Relaxed structures from a DFT study of interstitial N in SiO2 (P3221)

They can include metastable forms and reference structures, such as a clean host or a free molecule. Learned potentials proposed many of the starting structures, and made any amorphous part.

A periodic cell (NO48Si24, charge +3), relaxed in r2SCAN:
73
Lattice="-4.9196 -8.521 0 -9.8392 0 0 0 0 -10.8317" pbc="T T T"
Si -5.985 -2.076 -10.818
O -11.414 -6.446 -10.445
O -9.581 -1.741 -10.391
O -7.118 -5.422 -10.267
N -6.355 -4.66 -9.96
O -4.647 -1.712 -10.038
O -7.144 -2.578 -9.764
O -2.139 -2.484 -9.724
O -3.968 -6.847 -9.475
O -9.285 -6.723 -9.47
Si -8.638 -2.227 -9.181
Si -3.505 -2.117 -8.963
Si -10.761 -6.599 -8.8
O -9.145 -3.56 -8.448
O -11.359 -7.915 -8.152
O -6.128 -7.929 -8.205
Si -4.916 -6.908 -8.181
O -3.94 -3.439 -8.15
O -8.496 -1.02 -8.093
O -3.374 -0.867 -7.963
O -11.005 -5.315 -7.905
O -5.535 -5.457 -7.843
Si -7.351 -8.365 -7.18
Si -10.068 -4.134 -7.244
Si -7.564 -0.066 -7.217
Si -4.915 -4.128 -7.097
O -13.631 -7.292 -6.858
O -8.216 -7.102 -6.675
O -11.034 -2.992 -6.658
O -6.081 -3.131 -6.623
O -9.141 -4.751 -6.078
O -4.109 -4.805 -5.865
O -6.877 -0.707 -5.938
O -1.706 -0.513 -5.909
Si -3.747 -6.284 -5.373
Si -8.509 -6.094 -5.431
Si -6.179 -2.085 -5.376
Si -1.204 -1.959 -5.403
O -12.066 -6.357 -4.943
O -4.69 -1.865 -4.806
O -9.536 -1.814 -4.848
O -7.132 -5.78 -4.638
O -9.56 -6.756 -4.385
O -4.799 -6.911 -4.349
O -7.115 -2.673 -4.215
O -2.183 -2.497 -4.241
Si -11.022 -6.655 -3.734
Si -8.6 -2.379 -3.664
Si -6.188 -6.524 -3.554
Si -3.663 -2.321 -3.633
O -9.195 -3.746 -3.051
O -11.462 -8.043 -3.042
O -6.951 -7.803 -2.952
O -4.069 -3.747 -2.969
O -11.128 -5.475 -2.601
O -8.506 -1.269 -2.492
O -3.724 -1.233 -2.442
O -5.793 -5.594 -2.284
Si -10.255 -4.251 -1.966
Si -7.485 -0.186 -1.916
Si -2.901 -0.009 -1.808
Si -4.815 -4.439 -1.742
O -11.112 -3.044 -1.33
O -13.269 -7.555 -1.171
O -8.959 -7.527 -1.161
O -5.774 -3.392 -0.927
O -6.506 -0.806 -0.787
O -9.456 -4.97 -0.71
O -1.886 -0.543 -0.661
O -3.794 -5.044 -0.6
Si -9.642 -6.472 -0.207
Si -1.255 -1.939 -0.133
Si -13.09 -6.451 -0.047

A periodic cell (NO108Si54, charge +3), relaxed in r2SCAN:
163
Lattice="7.3794 -4.2605 -10.8317 0 8.521 -10.8317 7.3794 4.2605 10.8317" pbc="T T T"
O 8.733 5.345 -17.444
O 5.694 3.642 -16.978
Si 6.252 2.279 -16.32
O 7.7 2.532 -15.647
O 7.651 6.01 -15.141
Si 8.688 1.915 -14.532
Si 11.075 6.26 -14.535
Si 6.224 6.253 -14.432
O 8.16 0.532 -13.909
O 5.717 4.839 -13.855
O 10.605 4.857 -13.884
O 8.859 2.972 -13.327
O 11.021 7.371 -13.337
O 6.4 7.298 -13.207
Si 7.254 -0.044 -12.698
Si 4.811 4.208 -12.685
Si 9.739 4.158 -12.713
O 6.371 1.117 -12.034
O 8.782 5.272 -12.026
O 3.906 5.362 -11.99
O 8.248 -0.658 -11.568
O 10.725 3.619 -11.551
O 8.456 7.851 -11.593
O 5.763 3.62 -11.525
O 12.729 7.8 -11.503
O 3.309 7.797 -11.317
Si 12.461 6.285 -11.076
Si 8.9 6.452 -10.957
Si 6.264 2.236 -10.879
Si 4.01 6.428 -10.797
O 10.583 6.445 -10.475
O 5.522 6.682 -10.288
O 7.697 2.513 -10.198
N 1.045 8.19 -9.951
O 5.202 1.737 -9.764
O 7.68 -2.457 -9.669
O 10.167 1.809 -9.676
O 8.038 6.162 -9.615
O 3.154 5.873 -9.517
O 12.718 5.982 -9.511
Si 6.162 -2.181 -9.085
Si 3.752 2.055 -9.14
Si 8.702 2.008 -9.039
Si 6.513 6.342 -9.049
Si 11.227 6.196 -8.867
O 8.17 0.612 -8.433
O 13.046 9.21 -8.428
O 10.578 4.875 -8.311
O 5.981 4.977 -8.334
O 3.338 9.197 -8.333
O 8.312 9.2 -8.292
O 3.92 3.303 -8.09
Si 2.429 5.796 -8.106
O 6.199 -1.033 -7.964
O 1.267 4.721 -8.04
O 6.404 7.493 -7.931
O 11.138 7.474 -7.927
O 8.727 3.104 -7.844
O 1.786 7.226 -7.708
Si 4.922 4.296 -7.353
Si 7.182 0.058 -7.282
Si 9.614 4.248 -7.153
Si 7.304 8.615 -7.178
Si 12.119 8.599 -7.24
Si 2.479 8.595 -7.126
O 3.729 5.548 -6.911
O 13.809 5.471 -6.696
O 6.298 1.248 -6.641
O 11.195 1.222 -6.6
O 8.678 5.429 -6.587
O 6.357 9.763 -6.555
O 11.21 9.721 -6.546
O 8.069 -0.647 -6.134
O 3.227 -0.563 -6.005
O 5.578 3.7 -6.029
O 10.574 3.691 -5.991
O 8.137 7.93 -5.976
O 3.444 8.034 -5.942
O 0.662 3.608 -5.798
Si 8.622 -2.003 -5.482
Si 3.715 -1.96 -5.355
Si 6.205 2.306 -5.421
Si 11.128 2.295 -5.395
Si 8.693 6.534 -5.398
Si 3.808 6.555 -5.443
Si 1.263 2.199 -5.283
O 10.105 -1.776 -4.89
O 5.303 6.473 -4.932
O 12.603 2.503 -4.773
O 7.664 2.578 -4.797
O 10.184 6.748 -4.834
O 5.159 -1.709 -4.678
O 2.727 2.43 -4.655
O 2.744 5.92 -4.441
O 5.229 1.759 -4.261
O 12.632 5.989 -4.349
O 5.191 10.344 -4.258
O 10.125 1.77 -4.245
O 7.752 5.995 -4.198
O 10.06 10.267 -4.228
Si 11.182 6.224 -3.672
Si 8.659 2.043 -3.627
Si 13.564 1.956 -3.598
Si 6.257 6.14 -3.64
Si 3.799 1.957 -3.549
Si 8.626 10.549 -3.536
O 8.127 0.645 -3.026
O 12.965 0.592 -2.964
O 5.741 4.777 -2.974
O 10.651 4.843 -3.032
O 3.354 0.56 -2.855
O 7.929 9.248 -2.876
O 6.148 7.337 -2.559
O 8.727 3.148 -2.452
O 11.25 7.33 -2.491
O 3.863 3.056 -2.372
O 13.664 3.062 -2.426
O 8.822 11.598 -2.31
Si 11.918 0.051 -1.889
Si 9.671 4.314 -1.858
Si 7.345 -0.048 -1.801
Si 4.831 4.195 -1.769
Si 6.979 8.498 -1.813
Si 2.444 -0.083 -1.71
O 8.752 5.52 -1.302
O 11.049 1.221 -1.226
O 5.831 9.52 -1.189
O 3.914 5.354 -1.129
O 1.471 1.01 -0.968
O 6.414 1.02 -1.039
O 5.8 3.579 -0.643
O 10.57 3.735 -0.635
O 7.92 7.927 -0.625
Si 8.632 6.564 -0.078
Si 6.33 2.221 0.039
Si 1.386 2.309 0.03
Si 11.116 2.342 -0.048
Si 3.825 6.503 -0.001
O 12.641 2.5 0.48
O 10.101 6.833 0.556
O 7.641 11.706 0.628
O 2.817 2.54 0.7
O 7.783 2.49 0.663
O 5.264 6.796 0.658
O 7.715 5.944 1.097
O 5.302 1.781 1.208
O 10.247 1.837 1.217
Si 3.859 2.064 1.846
Si 6.301 6.277 1.789
Si 8.778 2.06 1.854
O 5.746 4.947 2.493
O 10.629 5.026 2.504
O 6.485 7.459 2.877
O 3.881 3.178 2.999
O 8.792 3.206 2.98
Si 4.791 4.344 3.642
Si 9.704 4.347 3.647
Si 7.369 8.492 3.71
O 8.738 5.47 4.284
O 5.696 3.741 4.83
Si 6.232 2.356 5.448
O 7.652 2.628 6.16
O 7.658 5.868 6.681

A periodic cell (NO48Si24, charge +2, atomic moments summing to 0.8 μB), relaxed in r2SCAN:
73
Lattice="-4.9196 -8.521 0 -9.8392 0 0 0 0 -10.8317" pbc="T T T"
Si -10.927 -2.092 -10.771
Si -5.96 -2.034 -10.801
Si -8.475 -6.439 -10.723
O -11.751 -5.84 -10.47
O -9.402 -1.953 -10.274
O -7.025 -6.015 -10.188
O -4.488 -1.774 -10.203
O -4.503 -6.548 -9.613
O -6.941 -2.537 -9.619
O -9.467 -6.909 -9.516
O -2.022 -2.37 -9.493
Si -10.932 -6.486 -9.033
Si -6.016 -6.433 -8.985
Si -8.429 -2.334 -9.029
Si -3.535 -2.204 -8.967
O -11.802 -7.741 -8.611
O -6.541 -7.82 -8.353
O -4.031 -3.615 -8.365
O -8.943 -3.699 -8.331
O -10.95 -5.315 -7.951
O -6.007 -5.298 -7.852
O -8.455 -1.163 -7.906
O -3.552 -1.056 -7.831
Si -12.514 -8.453 -7.33
Si -7.51 -8.443 -7.204
Si -9.988 -4.222 -7.218
Si -5.02 -4.19 -7.224
O -13.453 -7.386 -6.581
O -10.891 -3.025 -6.636
O -5.923 -2.99 -6.635
O -8.475 -7.331 -6.54
O -6.44 -0.43 -6.297
O -9.211 -4.894 -5.972
O -4.139 -4.847 -6.044
O -1.658 -0.536 -6.033
Si -5.883 -1.771 -5.597
Si -1.151 -1.939 -5.453
Si -3.689 -6.259 -5.419
Si -8.635 -6.27 -5.348
O -4.447 -1.6 -4.899
O -9.5 -1.698 -4.815
O -12.078 -6.068 -4.728
O -7.22 -5.93 -4.649
O -6.905 -2.146 -4.367
O -4.721 -6.774 -4.292
O -2.083 -2.496 -4.259
O -9.639 -6.775 -4.162
Si -8.337 -1.891 -3.783
Si -3.578 -2.248 -3.688
Si -11.134 -6.65 -3.57
Si -6.146 -6.522 -3.589
O -9.56 -4.231 -3.364
N -8.569 -3.695 -3.126
O -4.221 -3.633 -3.15
O -11.646 -8.083 -3.024
O -6.652 -7.919 -2.975
O -5.999 -5.431 -2.4
O -3.539 -1.229 -2.437
O -8.498 -1.233 -2.346
O -11.251 -5.692 -2.246
Si -5.035 -4.243 -1.895
Si -2.561 -0.123 -1.797
Si -7.519 -0.079 -1.71
O -5.927 -3.122 -1.166
O -8.399 -7.579 -1.007
O -13.355 -7.455 -1.049
Si -10.83 -4.965 -0.9
O -11.135 -3.406 -0.908
O -3.974 -4.855 -0.808
O -1.509 -0.79 -0.769
O -6.525 -0.649 -0.599
O -9.286 -5.169 -0.521
Si -3.597 -6.21 -0.05

A periodic cell (NO48Si24, charge +2, atomic moments summing to 0.8 μB), relaxed in r2SCAN:
73
Lattice="-4.9196 -8.521 0 -9.8392 0 0 0 0 -10.8317" pbc="T T T"
Si -1.248 -2.02 -10.802
O -11.806 -5.862 -10.339
O -7.067 -5.922 -10.305
O -4.663 -1.768 -10.157
O -9.634 -1.748 -10.156
O -4.447 -6.339 -9.829
O -9.455 -6.784 -9.687
O -7.132 -2.495 -9.706
O -2.23 -2.506 -9.597
Si -5.906 -6.16 -9.279
Si -10.948 -6.502 -9.115
N -6.08 -8.039 -9.034
Si -3.718 -2.352 -8.998
Si -8.581 -2.275 -9.046
O -11.604 -7.871 -8.56
O -4.272 -3.771 -8.454
O -9.056 -3.671 -8.406
O -1.57 -0.159 -8.166
O -10.9 -5.463 -7.881
O -8.49 -1.15 -7.879
O -6.024 -5.531 -7.825
O -3.776 -1.359 -7.698
Si -12.431 -8.515 -7.333
Si -9.928 -4.355 -7.235
Si -5.065 -4.364 -7.173
O -13.336 -7.425 -6.576
O -10.846 -3.249 -6.495
O -5.99 -3.238 -6.486
O -8.697 -7.645 -6.305
Si -3.452 -0.678 -6.299
O -6.452 -0.645 -6.269
O -8.914 -5.022 -6.168
O -4.057 -4.934 -6.074
O -1.95 -0.89 -5.787
Si -6.072 -1.989 -5.493
Si -13.348 -6.306 -5.409
Si -8.481 -6.328 -5.346
Si -10.952 -2.198 -5.293
O -4.392 -1.6 -5.084
O -6.952 -6.191 -4.856
O -11.864 -6.053 -4.835
O -9.508 -1.765 -4.753
O -4.485 -6.765 -4.206
O -6.982 -2.314 -4.223
O -9.405 -6.609 -4.062
O -2.109 -2.763 -4.129
Si -3.555 -2.26 -3.654
Si -5.975 -6.581 -3.616
Si -10.934 -6.471 -3.578
Si -8.483 -2.195 -3.571
O -4.464 -3.487 -3.235
O -11.424 -7.892 -2.99
O -6.476 -7.952 -2.923
O -9.014 -3.584 -2.948
O -3.536 -1.083 -2.578
O -6.007 -5.426 -2.474
O -10.987 -5.325 -2.442
O -8.45 -1.068 -2.428
Si -5.131 -4.192 -1.93
Si -12.392 -8.459 -1.826
Si -7.526 -8.494 -1.827
Si -10.017 -4.194 -1.822
O -8.452 -7.307 -1.253
O -13.289 -7.256 -1.236
O -10.982 -3.066 -1.185
O -6.046 -3.12 -1.16
O -3.945 -4.681 -0.931
O -9.112 -4.819 -0.635
O -6.57 -0.574 -0.649
O -1.832 -0.628 -0.565
Si -13.237 -6.018 -0.217
Si -8.564 -6.214 -0.076
Si -6.111 -1.978 -0.013

A periodic cell (NO48Si24, charge +2, atomic moments summing to 0.7 μB), relaxed in r2SCAN:
73
Lattice="-4.9196 -8.521 0 -9.8392 0 0 0 0 -10.8317" pbc="T T T"
Si -3.612 -6.191 -10.796
Si -6.106 -2.025 -10.82
Si -1.162 -1.868 -10.722
O -7.108 -6.036 -10.217
O -11.999 -5.871 -10.165
O -4.668 -1.798 -10.086
O -9.518 -1.663 -10.136
O -9.562 -6.819 -9.677
O -4.644 -6.752 -9.668
O -7.11 -2.588 -9.695
O -2.131 -2.179 -9.445
Si -11.022 -6.524 -9.058
Si -6.125 -6.549 -9.058
Si -8.544 -2.31 -9.01
Si -3.641 -2.327 -8.988
O -11.687 -7.918 -8.598
O -3.947 -3.805 -8.45
O -6.759 -7.924 -8.412
O -9.155 -3.691 -8.446
O -6.025 -5.437 -7.874
O -10.889 -5.546 -7.774
O -8.374 -1.288 -7.762
O -3.823 -1.249 -7.561
Si -4.956 -4.384 -7.305
Si -7.48 -0.031 -7.304
Si -7.559 -8.51 -7.158
Si -9.987 -4.331 -7.22
O -5.685 -3.013 -6.795
O -13.304 -7.506 -6.497
O -10.943 -3.214 -6.542
O -8.481 -7.431 -6.425
Si -5.097 -1.599 -6.32
O -6.235 -0.496 -6.344
O -4.116 -4.99 -6.085
O -8.966 -4.854 -6.071
O -1.678 -0.708 -6.109
Si -13.408 -6.341 -5.386
Si -10.992 -2.068 -5.427
Si -8.514 -6.213 -5.339
O -4.376 -1.667 -4.907
O -9.526 -1.738 -4.796
O -11.975 -6.018 -4.733
O -7.031 -5.959 -4.729
O -7.218 -2.614 -4.334
O -4.595 -6.829 -4.238
N -6.544 -3.593 -4.151
O -2.06 -2.527 -4.168
O -9.501 -6.615 -4.139
Si -6.033 -6.557 -3.574
Si -3.554 -2.248 -3.619
Si -10.991 -6.466 -3.538
Si -8.818 -2.174 -3.451
O -4.224 -3.61 -3.053
O -6.637 -7.939 -3.015
O -11.445 -7.886 -2.918
O -9.231 -3.558 -2.831
O -5.93 -5.483 -2.369
O -11.05 -5.357 -2.357
O -3.557 -1.17 -2.425
O -8.426 -1.057 -2.433
Si -7.564 -8.504 -1.811
Si -5.052 -4.255 -1.795
Si -12.389 -8.445 -1.743
Si -10.145 -4.241 -1.642
O -8.512 -7.351 -1.209
O -6.004 -3.087 -1.207
O -13.334 -7.306 -1.131
O -11.042 -3.094 -0.952
O -9.125 -4.868 -0.576
O -4.109 -4.792 -0.609
O -6.59 -0.615 -0.591
O -1.678 -0.54 -0.636
Si -8.577 -6.273 -0.005

A periodic cell (NO48Si24, charge +3), relaxed in HSE06:
73
Lattice="-4.9196 -8.521 0 -9.8392 0 0 0 0 -10.8317" pbc="T T T"
Si -6.166 -1.882 -10.806
O -7.27 -6.437 -10.201
O -12.33 -6.048 -10.119
O -4.691 -1.65 -10.12
O -2.254 -2.62 -9.951
O -9.653 -1.667 -9.956
Si -6.334 -7.693 -9.889
O -4.836 -7.178 -9.863
O -9.813 -6.808 -9.905
O -7.136 -2.393 -9.616
Si -3.673 -2.501 -9.266
Si -11.183 -6.534 -9.113
Si -8.538 -2.148 -8.879
O -6.837 -8.503 -8.596
O -4.272 -3.842 -8.575
O -11.529 -7.894 -8.334
O -8.966 -3.607 -8.277
O -10.994 -5.323 -8.057
O -6.604 -5.176 -7.901
O -8.445 -1.087 -7.676
O -3.41 -1.867 -7.628
N -7.117 -4.466 -7.286
Si -9.987 -4.386 -7.263
Si -2.587 -0.403 -7.184
Si -12.436 -8.404 -7.105
Si -4.224 -3.382 -7.016
O -8.474 -7.79 -6.608
O -13.329 -7.169 -6.561
O -5.62 -2.803 -6.498
O -10.828 -3.325 -6.425
O -8.974 -5.264 -6.344
O -3.72 -4.539 -6.078
O -1.534 -0.816 -6.081
O -6.546 -0.43 -5.918
Si -8.525 -6.583 -5.499
Si -13.29 -6.03 -5.417
Si -10.852 -2.147 -5.321
Si -5.918 -1.749 -5.255
O -7.042 -6.255 -4.963
O -11.842 -5.924 -4.753
O -9.403 -1.821 -4.75
O -4.457 -1.571 -4.574
O -9.485 -6.868 -4.264
O -4.556 -6.395 -4.312
O -2.073 -2.586 -4.193
O -6.918 -2.453 -4.23
Si -6.036 -6.391 -3.695
Si -10.903 -6.494 -3.576
Si -8.383 -2.266 -3.584
Si -3.473 -2.265 -3.469
O -11.465 -7.862 -2.952
O -8.856 -3.683 -2.993
O -6.397 -7.774 -2.89
O -4.111 -3.583 -2.823
O -6.174 -5.192 -2.625
O -10.783 -5.358 -2.429
O -8.391 -1.149 -2.431
O -3.188 -1.219 -2.265
Si -12.446 -8.457 -1.827
Si -7.447 -8.366 -1.849
Si -9.844 -4.193 -1.842
Si -5.211 -4.19 -1.8
O -8.559 -7.334 -1.357
O -13.463 -7.314 -1.331
O -10.687 -2.892 -1.294
O -6.064 -2.99 -1.135
O -4.496 -4.973 -0.574
O -9.005 -4.803 -0.593
O -6.664 -0.482 -0.57
O -1.625 -0.337 -0.382
Si -3.85 -6.355 -0.062
Si -8.716 -6.306 -0.111
Si -10.928 -1.984 -0.019

A periodic cell (NO48Si24, charge +2, net moment 1 μB), relaxed in HSE06:
73
Lattice="-4.9196 -8.521 0 -9.8392 0 0 0 0 -10.8317" pbc="T T T"
Si -10.986 -2.056 -10.782
Si -6.021 -2.092 -10.83
O -11.727 -5.921 -10.379
O -7.029 -5.928 -10.226
O -9.481 -1.928 -10.24
O -4.568 -1.773 -10.228
O -14.238 -7.791 -9.902
O -9.397 -6.723 -9.623
O -7.005 -2.512 -9.626
O -2.128 -2.384 -9.555
N -4.654 -6.789 -9.462
Si -10.891 -6.449 -9.075
Si -8.473 -2.265 -9.022
Si -3.628 -2.204 -8.993
Si -6.452 -6.314 -8.804
O -11.525 -7.794 -8.47
O -4.13 -3.597 -8.352
O -8.947 -3.605 -8.28
O -6.862 -7.713 -8.234
O -8.471 -1.017 -7.991
O -10.901 -5.313 -7.945
O -6.102 -5.202 -7.776
O -3.699 -1.068 -7.843
Si -12.457 -8.422 -7.296
Si -10 -4.194 -7.212
Si -7.755 -8.476 -7.087
Si -5.066 -4.106 -7.148
O -13.402 -7.237 -6.723
O -10.979 -3.055 -6.642
O -5.988 -2.955 -6.55
O -8.683 -7.374 -6.372
O -6.708 -0.504 -6.06
O -9.144 -4.83 -6.001
O -4.184 -4.813 -6.01
O -1.8 -0.579 -6.042
Si -3.683 -6.236 -5.457
Si -1.271 -1.98 -5.451
Si -6.173 -1.867 -5.381
Si -8.612 -6.166 -5.295
O -9.673 -1.72 -4.782
O -12.085 -6.041 -4.713
O -7.125 -5.984 -4.723
O -4.749 -1.54 -4.704
O -4.683 -6.832 -4.349
O -7.215 -2.475 -4.295
O -2.305 -2.528 -4.344
O -9.565 -6.488 -4.016
Si -8.679 -2.272 -3.657
Si -3.725 -2.216 -3.658
Si -11.091 -6.617 -3.613
Si -6.1 -6.585 -3.625
O -4.351 -3.616 -3.17
O -11.425 -8.094 -3.109
O -6.635 -7.979 -3.027
O -9.313 -3.657 -3.04
O -8.545 -1.193 -2.453
O -5.931 -5.548 -2.395
O -3.526 -1.246 -2.384
O -11.24 -5.553 -2.189
Si -5.039 -4.307 -1.899
Si -7.452 -0.154 -1.919
Si -10.062 -4.284 -1.78
Si -2.559 -0.098 -1.814
O -13.065 -7.301 -1.378
O -8.384 -7.485 -1.11
O -5.955 -3.307 -1.055
O -11.042 -3.278 -1.034
Si -12.466 -5.882 -0.945
O -3.808 -4.821 -0.948
O -9.041 -4.989 -0.787
O -6.565 -0.768 -0.743
O -1.553 -0.692 -0.697
Si -8.484 -6.304 -0.051

A periodic cell (NO48Si24, charge +1), relaxed in HSE06:
73
Lattice="-4.9196 -8.521 0 -9.8392 0 0 0 0 -10.8317" pbc="T T T"
Si -6.086 -2.062 -10.82
O -11.947 -6.063 -10.268
O -7.034 -6.083 -10.265
O -9.462 -1.775 -10.179
O -4.616 -1.784 -10.219
O -4.532 -6.764 -9.656
O -9.494 -6.732 -9.661
O -2.104 -2.44 -9.742
O -7.034 -2.597 -9.618
Si -6.031 -6.651 -9.177
Si -10.973 -6.51 -9.06
Si -3.546 -2.204 -9.103
Si -8.493 -2.279 -8.996
O -11.473 -7.884 -8.391
O -3.992 -3.62 -8.424
O -6.54 -7.848 -8.28
O -9.05 -3.63 -8.312
O -10.978 -5.357 -7.936
N -6.055 -5.235 -7.938
O -8.39 -1.147 -7.856
O -3.51 -1.101 -7.931
O -7.182 -5.064 -7.559
Si -12.404 -8.498 -7.229
Si -7.549 -8.51 -7.182
Si -10.061 -4.255 -7.209
Si -4.829 -4.059 -7.154
O -13.383 -7.371 -6.617
O -8.514 -7.386 -6.565
O -10.997 -3.091 -6.614
O -5.792 -2.96 -6.558
O -4.068 -4.909 -6.067
O -9.242 -4.929 -5.991
O -1.72 -0.617 -6.02
O -6.563 -0.534 -6.025
Si -13.435 -6.316 -5.404
Si -8.618 -6.284 -5.381
Si -1.188 -2.012 -5.412
Si -6.028 -1.888 -5.354
O -7.131 -6.01 -4.811
O -9.56 -1.791 -4.797
O -12.005 -6.094 -4.727
O -4.615 -1.641 -4.641
O -4.676 -6.772 -4.312
O -7.087 -2.5 -4.315
O -2.184 -2.542 -4.263
O -9.545 -6.826 -4.188
Si -6.124 -6.526 -3.652
Si -8.542 -2.292 -3.651
Si -11 -6.566 -3.554
Si -3.6 -2.272 -3.552
O -6.641 -7.912 -3.022
O -9.031 -3.692 -3.025
O -4.168 -3.668 -2.992
O -11.502 -7.947 -2.905
O -6.029 -5.428 -2.476
O -8.475 -1.19 -2.475
O -10.93 -5.412 -2.429
O -3.449 -1.242 -2.328
Si -9.956 -4.272 -1.839
Si -5.087 -4.297 -1.828
Si -7.551 -0.069 -1.79
Si -2.556 -0.02 -1.797
O -13.418 -7.439 -1.176
O -8.459 -7.438 -1.154
O -6.017 -3.172 -1.152
O -10.842 -3.088 -1.201
O -9.014 -4.9 -0.683
O -4.143 -4.927 -0.674
O -1.536 -0.552 -0.655
O -6.665 -0.695 -0.598
Si -13.405 -6.29 -0.058
Si -8.535 -6.286 -0.042
Si -10.897 -1.97 -0.046

A periodic cell (NO48Si24, net moment 1 μB), relaxed in HSE06:
73
Lattice="-4.9196 -8.521 0 -9.8392 0 0 0 0 -10.8317" pbc="T T T"
Si -6.092 -2.062 -10.8
O -11.963 -6.068 -10.254
O -7.017 -6.121 -10.276
O -4.632 -1.815 -10.172
O -9.486 -1.709 -10.194
O -4.555 -6.834 -9.688
O -9.506 -6.739 -9.67
O -2.117 -2.429 -9.736
O -7.086 -2.562 -9.631
Si -6.029 -6.598 -9.101
Si -10.977 -6.517 -9.057
Si -3.554 -2.238 -9.054
Si -8.537 -2.246 -9.002
O -11.477 -7.897 -8.395
O -9.158 -3.574 -8.353
O -3.946 -3.649 -8.377
O -6.567 -7.906 -8.347
O -10.98 -5.378 -7.92
N -5.981 -5.313 -7.929
O -8.422 -1.124 -7.85
O -3.525 -1.121 -7.896
O -7.219 -5.194 -7.553
Si -12.411 -8.494 -7.225
Si -7.537 -8.508 -7.203
Si -10.076 -4.25 -7.214
Si -4.893 -4.168 -7.191
O -13.35 -7.346 -6.598
O -11.027 -3.112 -6.584
O -5.815 -3.003 -6.6
O -8.515 -7.415 -6.547
O -9.254 -4.906 -5.994
O -4.036 -4.851 -6.02
O -6.569 -0.567 -6.041
O -1.7 -0.615 -6.033
Si -13.427 -6.271 -5.399
Si -8.58 -6.253 -5.425
Si -1.191 -2.009 -5.41
Si -6.027 -1.941 -5.407
O -7.113 -5.981 -4.806
O -9.555 -1.804 -4.799
O -11.996 -6.082 -4.703
O -4.617 -1.685 -4.683
O -4.661 -6.765 -4.305
O -7.079 -2.521 -4.333
O -9.511 -6.782 -4.212
O -2.171 -2.506 -4.23
Si -6.113 -6.51 -3.658
Si -8.522 -2.289 -3.66
Si -10.958 -6.547 -3.562
Si -3.612 -2.262 -3.563
O -6.647 -7.892 -3.028
O -9.01 -3.67 -2.992
O -4.154 -3.651 -2.959
O -11.438 -7.938 -2.908
O -6.016 -5.418 -2.475
O -8.432 -1.165 -2.507
O -10.897 -5.403 -2.423
O -3.506 -1.193 -2.366
Si -7.51 -8.515 -1.818
Si -9.937 -4.263 -1.813
Si -5.08 -4.296 -1.807
Si -7.506 -0.053 -1.807
O -13.376 -7.423 -1.206
O -8.486 -7.41 -1.174
O -10.838 -3.088 -1.181
O -6.016 -3.175 -1.134
O -9.001 -4.886 -0.654
O -4.143 -4.937 -0.659
O -1.584 -0.562 -0.689
O -6.63 -0.69 -0.613
Si -13.424 -6.313 -0.042
Si -8.512 -6.283 -0.021
Si -10.923 -1.95 -0.041

A periodic cell (NO48Si24, charge -1), relaxed in HSE06:
73
Lattice="-4.9196 -8.521 0 -9.8392 0 0 0 0 -10.8317" pbc="T T T"
Si -3.653 -6.286 -10.816
Si -6.112 -2.025 -10.829
O -12.05 -6.005 -10.167
O -7.097 -6.049 -10.167
O -9.606 -1.692 -10.172
O -4.675 -1.859 -10.128
O -9.588 -6.774 -9.738
O -4.67 -6.798 -9.664
O -2.207 -2.577 -9.722
O -7.17 -2.477 -9.703
Si -6.14 -6.622 -8.987
Si -11.012 -6.507 -9.044
Si -3.641 -2.397 -9.008
Si -8.603 -2.214 -9.021
O -6.721 -8.052 -8.494
O -11.518 -7.895 -8.406
O -4.123 -3.815 -8.403
O -9.176 -3.558 -8.38
O -10.942 -5.388 -7.901
O -8.474 -1.1 -7.863
O -3.552 -1.322 -7.814
N -6.084 -5.592 -7.638
Si -12.43 -8.502 -7.225
O -7.431 -5.396 -7.19
Si -5.026 -4.351 -7.154
Si -10.055 -4.236 -7.207
Si -2.67 -0.091 -7.243
O -8.569 -7.549 -6.571
O -11.036 -3.1 -6.608
O -5.882 -3.102 -6.605
O -13.339 -7.367 -6.548
O -6.561 -0.627 -6.098
O -1.66 -0.62 -6.087
O -4.014 -4.852 -5.986
O -9.286 -4.838 -5.947
Si -8.295 -6.148 -5.727
Si -6.018 -1.996 -5.455
Si -13.35 -6.257 -5.37
Si -1.171 -2.002 -5.432
O -11.865 -6.075 -4.802
O -6.921 -6.067 -4.835
O -9.535 -1.799 -4.813
O -4.594 -1.74 -4.761
O -9.298 -6.672 -4.364
O -7.049 -2.508 -4.33
O -4.491 -6.752 -4.182
O -2.141 -2.47 -4.228
Si -10.732 -6.479 -3.709
Si -8.476 -2.195 -3.662
Si -5.998 -6.533 -3.633
Si -3.6 -2.229 -3.596
O -6.503 -7.905 -2.942
O -11.287 -7.803 -2.925
O -4.121 -3.593 -2.918
O -8.924 -3.513 -2.874
O -10.78 -5.319 -2.565
O -8.342 -0.983 -2.612
O -5.986 -5.392 -2.482
O -3.539 -1.09 -2.461
Si -12.314 -8.438 -1.863
Si -7.512 -8.478 -1.825
Si -5.077 -4.263 -1.803
Si -9.915 -4.204 -1.818
O -13.309 -7.372 -1.165
O -8.441 -7.319 -1.21
O -10.896 -3.089 -1.184
O -6.038 -3.149 -1.151
O -6.549 -0.637 -0.683
O -4.175 -4.909 -0.634
O -9.042 -4.842 -0.618
O -1.736 -0.616 -0.627
Si -8.538 -6.245 -0.009
Si -1.199 -1.997 -0.005
